Relaxed structures: Zn2SnSiO6

Biaxial strain was applied to Zn2SnSiO6 in the (0001) plane. Positive strain is tensile. The atoms and the rest of the lattice relaxed, so that the only stress is the imposed one.

Zn2SnSiO6 (R3), -2.4% biaxial strain in the (0001) plane, relaxed in r2SCAN:
{"group": "R3", "cell": {"a": 4.94, "c": 13.946}, "sites": [["O", "9b", 0.0083, 0.2873, 0.2414], ["O", "9b", 0.0488, 0.6991, 0.7556], ["Si", "3a", 0, 0, 0.1562], ["Sn", "3a", 0, 0, 0.8484], ["Zn", "3a", 0, 0, 0.3663], ["Zn", "3a", 0, 0, 0.6382]]}

Zn2SnSiO6 (R3), -2.4% biaxial strain in the (0001) plane, relaxed in PBE:
{"group": "R3", "cell": {"a": 5.006, "c": 14.156}, "sites": [["O", "9b", 0.0055, 0.2851, 0.2416], ["O", "9b", 0.0491, 0.6978, 0.7563], ["Si", "3a", 0, 0, 0.1567], ["Sn", "3a", 0, 0, 0.8472], ["Zn", "3a", 0, 0, 0.3674], ["Zn", "3a", 0, 0, 0.6349]]}

Zn2SnSiO6 (R3), -1.2% biaxial strain in the (0001) plane, relaxed in r2SCAN:
{"group": "R3", "cell": {"a": 5.0, "c": 13.819}, "sites": [["O", "9b", 0.017, 0.6344, 0.5775], ["O", "9b", 0.0538, 0.3814, 0.4248], ["Si", "3a", 0, 0, 0.8439], ["Sn", "3a", 0, 0, 0.1517], ["Zn", "3a", 0, 0, 0.365], ["Zn", "3a", 0, 0, 0.6323]]}

Zn2SnSiO6 (R3), -1.2% biaxial strain in the (0001) plane, relaxed in PBE:
{"group": "R3", "cell": {"a": 5.068, "c": 14.047}, "sites": [["O", "9b", 0.019, 0.6363, 0.5766], ["O", "9b", 0.0531, 0.3837, 0.4244], ["Si", "3a", 0, 0, 0.8432], ["Sn", "3a", 0, 0, 0.1531], ["Zn", "3a", 0, 0, 0.3692], ["Zn", "3a", 0, 0, 0.6314]]}

Zn2SnSiO6 (R3), +1.2% biaxial strain in the (0001) plane, relaxed in r2SCAN:
{"group": "R3", "cell": {"a": 5.122, "c": 13.597}, "sites": [["O", "9b", 0.0185, 0.6356, 0.5769], ["O", "9b", 0.0529, 0.3843, 0.4238], ["Si", "3a", 0, 0, 0.8438], ["Sn", "3a", 0, 0, 0.152], ["Zn", "3a", 0, 0, 0.3719], ["Zn", "3a", 0, 0, 0.6302]]}

Zn2SnSiO6 (R3), +1.2% biaxial strain in the (0001) plane, relaxed in PBE:
{"group": "R3", "cell": {"a": 5.191, "c": 13.89}, "sites": [["O", "9b", 0.0022, 0.2819, 0.7563], ["O", "9b", 0.0221, 0.64, 0.5746], ["Si", "3a", 0, 0, 0.8425], ["Sn", "3a", 0, 0, 0.1546], ["Zn", "3a", 0, 0, 0.3805], ["Zn", "3a", 0, 0, 0.6297]]}

Zn2SnSiO6 (R3), +2.4% biaxial strain in the (0001) plane, relaxed in r2SCAN:
{"group": "R3", "cell": {"a": 5.182, "c": 13.502}, "sites": [["O", "9b", 0.0004, 0.2814, 0.2434], ["O", "9b", 0.0496, 0.6967, 0.7571], ["Si", "3a", 0, 0, 0.1563], ["Sn", "3a", 0, 0, 0.8477], ["Zn", "3a", 0, 0, 0.3705], ["Zn", "3a", 0, 0, 0.6241]]}

Zn2SnSiO6 (R3), +2.4% biaxial strain in the (0001) plane, relaxed in PBE:
{"group": "R3", "cell": {"a": 5.252, "c": 13.863}, "sites": [["O", "9b", 0.048, 0.6902, 0.7605], ["O", "9b", 0.0548, 0.3837, 0.9114], ["Si", "3a", 0, 0, 0.1582], ["Sn", "3a", 0, 0, 0.8443], ["Zn", "3a", 0, 0, 0.3706], ["Zn", "3a", 0, 0, 0.6111]]}

Zn2SnSiO6 (R3), +2.4% biaxial strain in the (0001) plane, other dimensions held, relaxed in r2SCAN:
{"group": "R3", "cell": {"a": 5.182, "c": 13.704}, "sites": [["O", "9b", 0.0487, 0.6943, 0.7586], ["O", "9b", 0.0527, 0.3845, 0.9102], ["Si", "3a", 0, 0, 0.1571], ["Sn", "3a", 0, 0, 0.8461], ["Zn", "3a", 0, 0, 0.3698], ["Zn", "3a", 0, 0, 0.6206]]}

Zn2SnSiO6 (R3), +2.4% biaxial strain in the (0001) plane, other dimensions held, relaxed in PBE:
{"group": "R3", "cell": {"a": 5.252, "c": 13.954}, "sites": [["O", "9b", 0.0472, 0.6884, 0.7616], ["O", "9b", 0.0554, 0.383, 0.9116], ["Si", "3a", 0, 0, 0.1588], ["Sn", "3a", 0, 0, 0.8436], ["Zn", "3a", 0, 0, 0.3702], ["Zn", "3a", 0, 0, 0.6079]]}
